Relaxed structures: Cd2ZnS3

In Cd2ZnS3, every Zn atom was replaced by Mg or Hg. Each began in the structure of Cd2ZnS3, and the atoms and the lattice relaxed within its symmetry.

Cd2ZnS3 (Imm2), relaxed in PBEsol (VASP):
{"group": "Imm2", "cell": {"a": 3.987, "b": 12.032, "c": 5.7}, "sites": [["Cd", "4d", 0, 0.3367, 0.0019], ["S", "2b", 0, 0.5, 0.2798], ["S", "4d", 0, 0.158, 0.2332], ["Zn", "2a", 0, 0, 0.0002]]}

Cd2ZnS3 (Imm2), relaxed in LDA (CP2K):
{"group": "Imm2", "cell": {"a": 3.956, "b": 11.949, "c": 5.669}, "sites": [["Cd", "4d", 0, 0.3368, 0.9978], ["S", "2b", 0, 0.5, 0.7187], ["S", "4d", 0, 0.1574, 0.7677], ["Zn", "2a", 0, 0, 0.0004]]}

Cd2MgS3 (Imm2), relaxed in PBEsol (VASP):
{"group": "Imm2", "cell": {"a": 4.089, "b": 12.237, "c": 5.754}, "sites": [["Cd", "4d", 0, 0.3345, 0.9992], ["Mg", "2a", 0, 0, 0.0023], ["S", "2b", 0, 0.5, 0.7363], ["S", "4d", 0, 0.1626, 0.7565]]}

Cd2MgS3 (Imm2), relaxed in LDA (CP2K):
{"group": "Imm2", "cell": {"a": 4.077, "b": 12.197, "c": 5.725}, "sites": [["Cd", "4d", 0, 0.3348, 0], ["Mg", "2a", 0, 0, 0.0008], ["S", "2b", 0, 0.5, 0.738], ["S", "4d", 0, 0.1636, 0.7557]]}

Cd2HgS3 (Imm2), relaxed in PBEsol (VASP):
{"group": "Imm2", "cell": {"a": 4.143, "b": 12.411, "c": 5.845}, "sites": [["Cd", "4d", 0, 0.3331, 0.0006], ["Hg", "2a", 0, 0, 0.9993], ["S", "2b", 0, 0.5, 0.7533], ["S", "4d", 0, 0.1678, 0.7481]]}

Cd2HgS3 (Imm2), relaxed in LDA (CP2K):
{"group": "Imm2", "cell": {"a": 4.114, "b": 12.323, "c": 5.804}, "sites": [["Cd", "4d", 0, 0.3333, 0.9994], ["Hg", "2a", 0, 0, 0.0004], ["S", "2b", 0, 0.5, 0.2483], ["S", "4d", 0, 0.1673, 0.2512]]}
